Magnetic moments of SnNi2P2 (Cmcm)

The starting structure is that of Au2PbP2 (Cmcm), with Au replaced by Ni, and Pb replaced by Sn.

VASP relaxed the atoms and the lattice in PBE, with PBE PAW potentials (P, Ni_pv, Sn_d), a 520 eV cutoff, Gaussian smearing of 0.1 eV and 8×8×3 k-points along the computed cell's own vectors. The spins are collinear and spin–orbit coupling is left out, so no moment has an orbital part. An atom's moment is the part within a sphere round it, so the atoms' moments needn't add up to the cell's.

Computing times, on virtual CPUs of a shared server
Method | k-points | Work | Runs | Total CPU time
PBE (VASP) | 8×8×3 | 1 cell of 10 atoms, relaxed | 7 | 4.3 h
A total includes any relaxation, mostly from another method's geometry, and further runs for band edges, spin states, other properties or references, whose cells and meshes can differ.

A machine-learned potential finds that the relaxed structure, once disturbed, distorts and gains about 36 meV per atom or more. The atoms moved far, or the cell changed much in shape, as it relaxed. So its bonds may not be those of the starting structure. The PBE formation energy is against the pure elements, each relaxed by the same method, and has no fitted corrections. In a test on known compounds, such values lay typically 0.05 eV per atom from measured enthalpies, and over 0.18 in one case of ten. It doesn't show whether the crystal is stable against other compounds.

The crystal is orthorhombic, Cmcm (No. 63), with a = 3.323 Å, b = 11.070 Å, c = 9.109 Å. These and the sites are of the conventional cell, and the computed one has 10 atoms.

Element | Site | Position | Spin moment in PBE (μB)
P | 8f | 0, 0.1931, 0.0362 | 0.00
Ni | 4a | 0, 0, 0 | 0.00
Ni | 4c | 0, 0.1166, 1/4 | 0.00
Sn | 4c | 0, 0.4327, 1/4 | 0.00

Net spin moment of the 10-atom cell: PBE gives 0.00 μB
Formation energy: PBE gives −0.153 eV/atom
Volume: PBE gives 16.75 Å³ per atom

In PBE the state given has no atom with a moment of 0.1 μB or more, and no gap or one of under 0.1 eV. Its spins started with sizes of 1.5 μB on Ni. The crystal was first relaxed from a start with parallel spins, and two other patterns of signs were then tried at that geometry. Both ended with much the same moments as the first. An order that wasn't tried may lie lower. The relaxation kept the symmetry of the atoms and their starting spins. Any distortions of under 0.02 Å were then averaged out.